Orthorhombic LaFeIn2 from first principles

LaFeIn2 was built from LaNiIn2 (Cmmm; itself made from LaNiGa2 by substitution) by replacing Ni by Fe.

How was it computed?
Structure relaxed by PBEsol in the program VASP. Relaxed separately: the machine-learned potential MACE-MPA-0.

Computing times, on virtual CPUs of a shared server
Method | k-points | One run
PBEsol (VASP) | 8×9×8 | 4 min on 16 CPUs
MACE-MPA-0 | n/a | under 1 s on 1 CPU
One run is the wall time to compute the 8-atom cell from scratch, at fixed geometry with those k-points, plus any analysis of its bands, orbitals and charges, which differs between methods.

The density of states is a broadened average over interpolated bands, and can be 20% or more from the value at the Fermi level itself. The spins were started parallel, and another order may lie lower.

Where are the atoms?
data_LaFeIn2
_symmetry_space_group_name_H-M 'Cmmm'
_symmetry_Int_Tables_number 65
_cell_length_a 4.563
_cell_length_b 18.608
_cell_length_c 4.494
_cell_angle_alpha 90
_cell_angle_beta 90
_cell_angle_gamma 90
loop_
_atom_site_label
_atom_site_fract_x
_atom_site_fract_y
_atom_site_fract_z
Fe1 0 0.4326 0.5
In1 0 0.5 0
In2 0 0 0.5
In3 0 0.2944 0.5
La1 0 0.1398 0

What does the calculation predict?
Property | PBEsol | MACE-MPA-0
Formation energy (eV/atom) | −0.197 | −0.193
Spin moment per atom (μB) | 0.51 | n/a
Volume per atom (Å³) | 23.85 | 25.37
Bulk modulus (GPa) | n/a | 62
Density of states at E_F (states/eV per atom) | 1.08 | n/a

It has no band gap in PBEsol, and the states at the Fermi level are mainly Fe d.

What is known of its stability?
At 0 K, MACE-MPA-0 finds no imaginary vibration in a supercell of 32 atoms.